Orthorhombic Nb2MoGe6 from first principles

The starting structure is a calculated one from the Alexandria database (agm005824545).

r2SCAN: meta-GGA DFT (our DFT code), gave the structure
HSE06: hybrid DFT (our DFT code), at the r2SCAN geometry
PBEsol: plane-wave DFT (our DFT code), relaxed for itself
PET-OMat-S: machine-learned potential, relaxed for itself

Computing times, on virtual CPUs of a shared AMD EPYC server
Method | k-points | One run
r2SCAN (our DFT code) | 8×8×5 | 93 s on 1 CPU
r2SCAN (VASP) | 8×8×5 | not given
PBEsol (our DFT code) | 8×8×5 | 64 s on 1 CPU
r2SCAN (our DFT code, second run) | 8×8×5 | 56 s on 1 CPU
OFR2 (VASP) | 8×8×5 | not given
HSE06 (our DFT code) | 8×8×5 | 85 s on 8 CPUs
PET-OMat-S | n/a | under 1 s on 1 CPU
PBEsol+DMFT (w2dynamics) | 8×8×6 | not given
One run is the wall time to compute the 9-atom cell from scratch, at fixed geometry with those k-points, plus any analysis of its bands, orbitals and charges, which differs between methods. DMFT's k-points and times are for primitive cells, which can have fewer atoms, and one run covers its bands and all the iterations of its loop.

HSE06 tends to make a metal's bands too wide and its moments too large, so a GGA is often nearer to measurement. The density of states is a broadened average over interpolated bands, and can be 20% or more from the value at the Fermi level itself.

The crystal is orthorhombic (C222). Its primitive cell in extended XYZ format, in Å:
9
Lattice="2.4585 -4.2971 0 2.4585 4.2971 0 0 0 6.7294" pbc="T T T"
Ge 2.458 -1.423 0
Ge 2.458 1.423 0
Ge 3.671 -0.688 2.224
Ge 1.246 0.688 2.224
Ge 3.671 0.688 4.505
Ge 1.246 -0.688 4.505
Nb 1.229 2.149 4.471
Nb 1.229 -2.149 2.258
Mo 0 0 0

At 0 K, PBEsol finds no imaginary vibration at the zone centre.

Property | Method and value
Formation energy (eV/atom) | r2SCAN gives −0.233, PBEsol gives −0.362, PET-OMat-S gives −0.255
Volume per atom (Å³) | r2SCAN gives 15.80, PBEsol gives 15.53, PET-OMat-S gives 16.16
Bulk modulus (GPa) | PBEsol gives 165, PET-OMat-S gives 144
Density of states at E_F (states/eV per atom) | r2SCAN gives 0.31, HSE06 gives 0.22, PBEsol gives 0.35
Shear modulus (GPa) | PBEsol gives 120, PET-OMat-S gives 93
Debye temperature from elasticity (K) | PBEsol gives 494, PET-OMat-S gives 439
Highest phonon at Γ (cm⁻¹) | PBEsol gives 268, PET-OMat-S gives 260

It has no band gap in r2SCAN, and the states at the Fermi level are mainly Nb d and Mo d. It has none in HSE06 either. Dynamical mean-field theory (PBEsol+DMFT in w2dynamics; U = 3.2 eV and J = 0.53 eV on Mo d; U = 3 eV and J = 0.48 eV on Nb d) describes the paramagnet at 600 K. Such results depend on U and J. The paramagnet is a Fermi liquid. It has a mass enhancement of 1.1 and no large unscreened d moment.